Relaxed structures: NiC2O4

In NiC2O4, one Ni atom in 4 was replaced by Co, Cu or Pt. All runs used one cell of 28 atoms, in which the atoms and the lattice relaxed.

NiC2O4 (P21/c), spin-polarized, not the ground state, relaxed in r2SCAN+rVV10:
{"group": "P2_1/c", "cell": {"a": 5.286, "b": 4.886, "c": 5.948, "beta": 119.99}, "sites": [["C", "4e", 0.4561, 0.6261, 0.4121], ["Ni", "2a", 0, 0, 0], ["O", "4e", 0.1975, 0.714, 0.3213], ["O", "4e", 0.3532, 0.2282, 0.1277]]}

NiC2O4 (P21/c), spin-polarized, not the ground state, relaxed in HSE06:
{"group": "P2_1/c", "cell": {"a": 5.295, "b": 5.1, "c": 6.047, "beta": 119.95}, "sites": [["C", "4e", 0.4522, 0.6152, 0.4059], ["Ni", "2a", 0, 0, 0], ["O", "4e", 0.1953, 0.6974, 0.3162], ["O", "4e", 0.363, 0.2043, 0.143]]}

Co substituting for Ni in NiC2O4 (P21/c), 1 in 4, spin-polarized, not the ground state, relaxed in r2SCAN:
{"group": "P-1", "cell": {"a": 5.994, "b": 7.301, "c": 7.327, "alpha": 86.67, "beta": 68.67, "gamma": 68.33}, "sites": [["C", "2i", 0.0919, 0.5368, 0.4175], ["C", "2i", 0.092, 0.0363, 0.9176], ["C", "2i", 0.4066, 0.8318, 0.211], ["C", "2i", 0.4089, 0.3346, 0.7156], ["Co", "1f", 0.5, 0, 0.5], ["Ni", "1e", 0.5, 0.5, 0], ["Ni", "2i", 0.0013, 0.249, 0.2494], ["O", "2i", 0.1354, 0.6785, 0.4641], ["O", "2i", 0.1386, 0.1766, 0.9634], ["O", "2i", 0.1822, 0.9497, 0.7466], ["O", "2i", 0.1841, 0.4499, 0.2466], ["O", "2i", 0.3148, 0.0034, 0.297], ["O", "2i", 0.3154, 0.5061, 0.8026], ["O", "2i", 0.3616, 0.7853, 0.0704], ["O", "2i", 0.3648, 0.2886, 0.5744]]}

Co substituting for Ni in NiC2O4 (P21/c), 1 in 4, spin-polarized, not the ground state, relaxed in PBEsol:
{"group": "P-1", "cell": {"a": 5.949, "b": 7.279, "c": 7.293, "alpha": 86.81, "beta": 68.68, "gamma": 68.46}, "sites": [["C", "2i", 0.0937, 0.0355, 0.9179], ["C", "2i", 0.0937, 0.5358, 0.4178], ["C", "2i", 0.4049, 0.8317, 0.2123], ["C", "2i", 0.4072, 0.3338, 0.7165], ["Co", "1f", 0.5, 0, 0.5], ["Ni", "1e", 0.5, 0.5, 0], ["Ni", "2i", 0.0019, 0.2485, 0.2496], ["O", "2i", 0.1398, 0.6775, 0.4652], ["O", "2i", 0.1424, 0.1758, 0.9647], ["O", "2i", 0.1852, 0.9482, 0.7451], ["O", "2i", 0.187, 0.4479, 0.2455], ["O", "2i", 0.3124, 0.0044, 0.2995], ["O", "2i", 0.3134, 0.5065, 0.804], ["O", "2i", 0.3575, 0.7844, 0.0714], ["O", "2i", 0.3597, 0.2868, 0.5754]]}

Co substituting for Ni in NiC2O4 (P21/c), 1 in 4, spin-polarized, not the ground state, relaxed in r2SCAN+rVV10:
{"group": "P-1", "cell": {"a": 5.962, "b": 7.216, "c": 7.233, "alpha": 85.34, "beta": 68.49, "gamma": 68.19}, "sites": [["C", "2i", 0.0873, 0.0409, 0.9155], ["C", "2i", 0.0874, 0.5412, 0.4155], ["C", "2i", 0.4111, 0.8336, 0.2067], ["C", "2i", 0.4131, 0.3367, 0.711], ["Co", "1f", 0.5, 0, 0.5], ["Ni", "1e", 0.5, 0.5, 0], ["Ni", "2i", 0.001, 0.2494, 0.2494], ["O", "2i", 0.1255, 0.6878, 0.46], ["O", "2i", 0.1282, 0.1862, 0.9592], ["O", "2i", 0.1763, 0.956, 0.7431], ["O", "2i", 0.1787, 0.4558, 0.2432], ["O", "2i", 0.3202, 0.0064, 0.2913], ["O", "2i", 0.3204, 0.5096, 0.7965], ["O", "2i", 0.3719, 0.7894, 0.0608], ["O", "2i", 0.3746, 0.293, 0.5647]]}

Co substituting for Ni in NiC2O4 (P21/c), 1 in 4, spin-polarized, not the ground state, relaxed in HSE06:
{"group": "P-1", "cell": {"a": 6.08, "b": 7.353, "c": 7.372, "alpha": 87.52, "beta": 69.07, "gamma": 68.69}, "sites": [["C", "2i", 0.0914, 0.5354, 0.4187], ["C", "2i", 0.0915, 0.0349, 0.9186], ["C", "2i", 0.4067, 0.8309, 0.2125], ["C", "2i", 0.4092, 0.3334, 0.7169], ["Co", "1f", 0.5, 0, 0.5], ["Ni", "1e", 0.5, 0.5, 0], ["Ni", "2i", 0.0016, 0.2489, 0.2494], ["O", "2i", 0.1367, 0.6741, 0.4663], ["O", "2i", 0.1391, 0.1725, 0.9655], ["O", "2i", 0.1787, 0.9482, 0.75], ["O", "2i", 0.1803, 0.4485, 0.25], ["O", "2i", 0.3176, 0.0004, 0.2981], ["O", "2i", 0.3191, 0.5028, 0.8036], ["O", "2i", 0.3605, 0.7833, 0.0745], ["O", "2i", 0.3634, 0.2867, 0.5784]]}

Cu substituting for Ni in NiC2O4 (P21/c), 1 in 4, spin-polarized, not the ground state, relaxed in r2SCAN (doubtful):
{"group": "P-1", "cell": {"a": 6.05, "b": 7.241, "c": 7.347, "alpha": 87.69, "beta": 69.56, "gamma": 68.75}, "sites": [["C", "2i", 0.0882, 0.0359, 0.9171], ["C", "2i", 0.0915, 0.5372, 0.4191], ["C", "2i", 0.4077, 0.8367, 0.2112], ["C", "2i", 0.4108, 0.328, 0.7146], ["Cu", "1f", 0.5, 0, 0.5], ["Ni", "1e", 0.5, 0.5, 0], ["Ni", "2i", 0.0051, 0.2498, 0.2459], ["O", "2i", 0.1375, 0.178, 0.9611], ["O", "2i", 0.1381, 0.6776, 0.4686], ["O", "2i", 0.1697, 0.9475, 0.7491], ["O", "2i", 0.1807, 0.4511, 0.2479], ["O", "2i", 0.3172, 0.0107, 0.2958], ["O", "2i", 0.3198, 0.5015, 0.7995], ["O", "2i", 0.3637, 0.7864, 0.0709], ["O", "2i", 0.3659, 0.279, 0.5733]]}

Cu substituting for Ni in NiC2O4 (P21/c), 1 in 4, spin-polarized, not the ground state, relaxed in PBEsol (doubtful):
{"group": "P-1", "cell": {"a": 6.021, "b": 7.223, "c": 7.347, "alpha": 87.97, "beta": 69.62, "gamma": 68.58}, "sites": [["C", "2i", 0.0901, 0.034, 0.9177], ["C", "2i", 0.0929, 0.536, 0.42], ["C", "2i", 0.4035, 0.8367, 0.2111], ["C", "2i", 0.4104, 0.3273, 0.7175], ["Cu", "1f", 0.5, 0, 0.5], ["Ni", "1e", 0.5, 0.5, 0], ["Ni", "2i", 0.006, 0.2492, 0.2448], ["O", "2i", 0.1416, 0.6761, 0.4711], ["O", "2i", 0.1424, 0.1757, 0.9623], ["O", "2i", 0.1726, 0.9438, 0.7491], ["O", "2i", 0.1825, 0.4491, 0.2478], ["O", "2i", 0.311, 0.0126, 0.2953], ["O", "2i", 0.3183, 0.5022, 0.8044], ["O", "2i", 0.3574, 0.784, 0.0715], ["O", "2i", 0.3617, 0.2789, 0.5773]]}

Cu substituting for Ni in NiC2O4 (P21/c), 1 in 4, spin-polarized, not the ground state, relaxed in r2SCAN+rVV10 (doubtful):
{"group": "P-1", "cell": {"a": 6.005, "b": 7.158, "c": 7.268, "alpha": 86.3, "beta": 69.08, "gamma": 68.49}, "sites": [["C", "2i", 0.0848, 0.0401, 0.9151], ["C", "2i", 0.089, 0.5408, 0.4172], ["C", "2i", 0.4104, 0.8391, 0.2069], ["C", "2i", 0.414, 0.3291, 0.7116], ["Cu", "1f", 0.5, 0, 0.5], ["Ni", "1e", 0.5, 0.5, 0], ["Ni", "2i", 0.003, 0.2514, 0.2455], ["O", "2i", 0.1281, 0.1872, 0.9572], ["O", "2i", 0.1323, 0.6845, 0.465], ["O", "2i", 0.1673, 0.9529, 0.7456], ["O", "2i", 0.1777, 0.4566, 0.2444], ["O", "2i", 0.3195, 0.0144, 0.2899], ["O", "2i", 0.3231, 0.5043, 0.7949], ["O", "2i", 0.3714, 0.7903, 0.0625], ["O", "2i", 0.3736, 0.282, 0.5664]]}
